Relaxed structures: Zr3S2Se4

The amount of P in Zr3S2Se4 was varied, by putting it in place of one S atom (site 2 of 2) in cells of 36 and 18 atoms. In each cell the atoms and the lattice relaxed.

Zr3S2Se4 (P3m1), relaxed in BEEF-vdW (VASP):
{"group": "P3m1", "cell": {"a": 3.775, "c": 19.614}, "sites": [["S", "1b", "1/3", "2/3", 0.2559], ["S", "1b", "1/3", "2/3", 0.9262], ["Se", "1b", "1/3", "2/3", 0.587], ["Se", "1c", "2/3", "1/3", 0.0798], ["Se", "1c", "2/3", "1/3", 0.4095], ["Se", "1c", "2/3", "1/3", 0.7505], ["Zr", "1a", 0, 0, 0.3261], ["Zr", "1a", 0, 0, 0.6687], ["Zr", "1a", 0, 0, 0.9964]]}

Zr3S2Se4 (P3m1), relaxed in HSE06+D3(BJ) (our DFT code):
{"group": "P3m1", "cell": {"a": 3.694, "c": 17.505}, "sites": [["S", "1b", "1/3", "2/3", 0.2474], ["S", "1b", "1/3", "2/3", 0.9174], ["Se", "1b", "1/3", "2/3", 0.5777], ["Se", "1c", "2/3", "1/3", 0.0885], ["Se", "1c", "2/3", "1/3", 0.4185], ["Se", "1c", "2/3", "1/3", 0.759], ["Zr", "1a", 0, 0, 0.3265], ["Zr", "1a", 0, 0, 0.6684], ["Zr", "1a", 0, 0, 0.9966]]}

P substituting for S (site 2 of 2) in Zr3S2Se4 (P3m1), 12.5% P, spin-polarized, relaxed in r2SCAN+D3(BJ) (our DFT code):
{"group": "P3m1", "cell": {"a": 7.5, "c": 18.01}, "sites": [["P", "1a", 0, 0, 0.2469], ["S", "1a", 0, 0, 0.9208], ["S", "3d", 0.0011, 0.5006, 0.9213], ["S", "3d", 0.0019, 0.5009, 0.2497], ["Se", "1a", 0, 0, 0.5806], ["Se", "1c", "2/3", "1/3", 0.0863], ["Se", "1c", "2/3", "1/3", 0.4156], ["Se", "1c", "2/3", "1/3", 0.756], ["Se", "3d", 0.1658, 0.3317, 0.0869], ["Se", "3d", 0.1669, 0.3337, 0.7558], ["Se", "3d", 0.1672, 0.3344, 0.416], ["Se", "3d", 0.5002, 0.0004, 0.5803], ["Zr", "1b", "1/3", "2/3", 0.325], ["Zr", "1b", "1/3", "2/3", 0.6679], ["Zr", "1b", "1/3", "2/3", 0.9986], ["Zr", "3d", 0.3292, 0.1646, 0.3253], ["Zr", "3d", 0.3333, 0.1666, 0.6681], ["Zr", "3d", 0.3334, 0.1667, 0.9974]]}

P substituting for S (site 2 of 2) in Zr3S2Se4 (P3m1), 12.5% P, spin-polarized, relaxed in rVV10 (our DFT code):
{"group": "P3m1", "cell": {"a": 7.572, "c": 18.051}, "sites": [["P", "1a", 0, 0, 0.2459], ["S", "1a", 0, 0, 0.9197], ["S", "3d", 0.001, 0.5005, 0.9201], ["S", "3d", 0.0019, 0.5009, 0.2489], ["Se", "1a", 0, 0, 0.5793], ["Se", "1c", "2/3", "1/3", 0.0874], ["Se", "1c", "2/3", "1/3", 0.4169], ["Se", "1c", "2/3", "1/3", 0.7577], ["Se", "3d", 0.1659, 0.3317, 0.088], ["Se", "3d", 0.1669, 0.3338, 0.7575], ["Se", "3d", 0.1673, 0.3345, 0.4174], ["Se", "3d", 0.5002, 0.0004, 0.579], ["Zr", "1b", "1/3", "2/3", 0.3245], ["Zr", "1b", "1/3", "2/3", 0.6681], ["Zr", "1b", "1/3", "2/3", 0.9979], ["Zr", "3d", 0.3285, 0.1643, 0.3248], ["Zr", "3d", 0.3333, 0.1666, 0.6683], ["Zr", "3d", 0.3334, 0.1667, 0.9968]]}

P substituting for S (site 2 of 2) in Zr3S2Se4 (P3m1), 12.5% P, spin-polarized, relaxed in BEEF-vdW (VASP):
{"group": "P3m1", "cell": {"a": 7.55, "c": 19.379}, "sites": [["P", "1a", 0, 0, 0.2539], ["S", "1a", 0, 0, 0.9269], ["S", "3d", 0.0005, 0.5003, 0.9271], ["S", "3d", 0.0017, 0.5009, 0.2561], ["Se", "1a", 0, 0, 0.5834], ["Se", "1c", "2/3", "1/3", 0.0823], ["Se", "1c", "2/3", "1/3", 0.4121], ["Se", "1c", "2/3", "1/3", 0.7489], ["Se", "3d", 0.1663, 0.3325, 0.0826], ["Se", "3d", 0.1667, 0.3335, 0.7489], ["Se", "3d", 0.1674, 0.3347, 0.4121], ["Se", "3d", 0.5001, 0.0001, 0.5833], ["Zr", "1b", "1/3", "2/3", 0.3258], ["Zr", "1b", "1/3", "2/3", 0.6658], ["Zr", "1b", "1/3", "2/3", 0.9989], ["Zr", "3d", 0.329, 0.1645, 0.3264], ["Zr", "3d", 0.3332, 0.1666, 0.666], ["Zr", "3d", 0.3334, 0.1667, 0.9982]]}

P substituting for S (site 2 of 2) in Zr3S2Se4 (P3m1), 25% P, spin-polarized, relaxed in r2SCAN+D3(BJ) (our DFT code):
18
Lattice="1.8743 -3.2463 0 -3.7485 0 0 0 0 -36.0967" pbc="T T T"
S -1.874 -1.082 -34.744
Se 0 -2.164 -31.746
Zr 0 0 -30.164
Se -1.874 -1.082 -28.581
Se 0 -2.164 -25.55
Zr 0 0 -23.943
S -1.874 -1.082 -22.566
Se 0 -2.164 -19.56
Zr 0 0 -17.954
S -1.874 -1.082 -16.576
Se 0 -2.164 -13.578
Zr 0 0 -11.998
Se -1.874 -1.082 -10.414
Se 0 -2.164 -7.48
Zr 0 0 -5.879
P -1.874 -1.082 -4.43
Se 0 -2.164 -1.636
Zr 0 0 -0.023

P substituting for S (site 2 of 2) in Zr3S2Se4 (P3m1), 25% P, spin-polarized, relaxed in rVV10 (our DFT code):
18
Lattice="1.8922 -3.2774 0 -3.7844 0 0 0 0 -36.1715" pbc="T T T"
Zr 0 0 -36.16
S -1.892 -1.092 -34.772
Se 0 -2.185 -31.825
Zr 0 0 -30.214
Se -1.892 -1.092 -28.599
Se 0 -2.185 -25.622
Zr 0 0 -23.979
S -1.892 -1.092 -22.59
Se 0 -2.185 -19.636
Zr 0 0 -17.995
S -1.892 -1.092 -16.605
Se 0 -2.185 -13.655
Zr 0 0 -12.046
Se -1.892 -1.092 -10.43
Se 0 -2.185 -7.535
Zr 0 0 -5.893
P -1.892 -1.092 -4.435
Se 0 -2.185 -1.639

P substituting for S (site 2 of 2) in Zr3S2Se4 (P3m1), 25% P, spin-polarized, relaxed in BEEF-vdW (VASP):
18
Lattice="1.8881 -3.2703 0 -3.7762 0 0 0 0 -38.4676" pbc="T T T"
S -1.888 -1.09 -37.27
Se 0 -2.18 -33.827
Zr 0 0 -32.225
Se -1.888 -1.09 -30.621
Se 0 -2.18 -27.164
Zr 0 0 -25.53
S -1.888 -1.09 -24.152
Se 0 -2.18 -20.699
Zr 0 0 -19.065
S -1.888 -1.09 -17.687
Se 0 -2.18 -14.241
Zr 0 0 -12.64
Se -1.888 -1.09 -11.036
Se 0 -2.18 -7.84
Zr 0 0 -6.213
P -1.888 -1.09 -4.766
Se 0 -2.18 -1.818
Zr 0 0 -0.18
